Relaxed structures: ZnSnN2

The Sn and Zn atoms of ZnSnN2 were arranged in different patterns on the sites that they share. All patterns used one cell of 16 atoms with 8 of these sites, and the atoms and the lattice relaxed.

ZnSnN2 (Pm), relaxed in PBE:
{"group": "Pm", "cell": {"a": 5.552, "b": 6.855, "c": 5.915, "beta": 90.04}, "sites": [["N", "1a", 0.1177, 0, 0.5848], ["N", "1a", 0.6093, 0, 0.9201], ["N", "1b", 0.1224, 0.5, 0.5835], ["N", "1b", 0.6182, 0.5, 0.9172], ["N", "2c", 0.121, 0.2513, 0.0804], ["N", "2c", 0.6118, 0.2518, 0.4134], ["Sn", "1a", 0.5075, 0, 0.5824], ["Sn", "1a", 0.9848, 0, 0.9315], ["Sn", "2c", 0.9876, 0.2619, 0.4078], ["Zn", "1b", 0.4994, 0.5, 0.6043], ["Zn", "1b", 0.9732, 0.5, 0.9133], ["Zn", "2c", 0.4962, 0.2677, 0.0729]]}

ZnSnN2 (Pca21), relaxed in PBE:
{"group": "Pca2_1", "cell": {"a": 5.9, "b": 6.87, "c": 5.552}, "sites": [["N", "4a", 0.0867, 0.3782, 0.1147], ["N", "4a", 0.0873, 0.8823, 0.1194], ["Sn", "4a", 0.0711, 0.3589, 0.4971], ["Zn", "4a", 0.093, 0.8902, 0.4852]]}

ZnSnN2 (Cm), relaxed in PBE:
{"group": "Cm", "cell": {"a": 5.927, "b": 3.421, "c": 5.539, "beta": 90.0}, "sites": [["N", "2a", 0.1678, 0, 0.376], ["N", "2a", 0.3344, 0.5, 0.8918], ["Sn", "2a", 0.3345, 0.5, 0.5237], ["Zn", "2a", 0.1677, 0, 0.992]]}
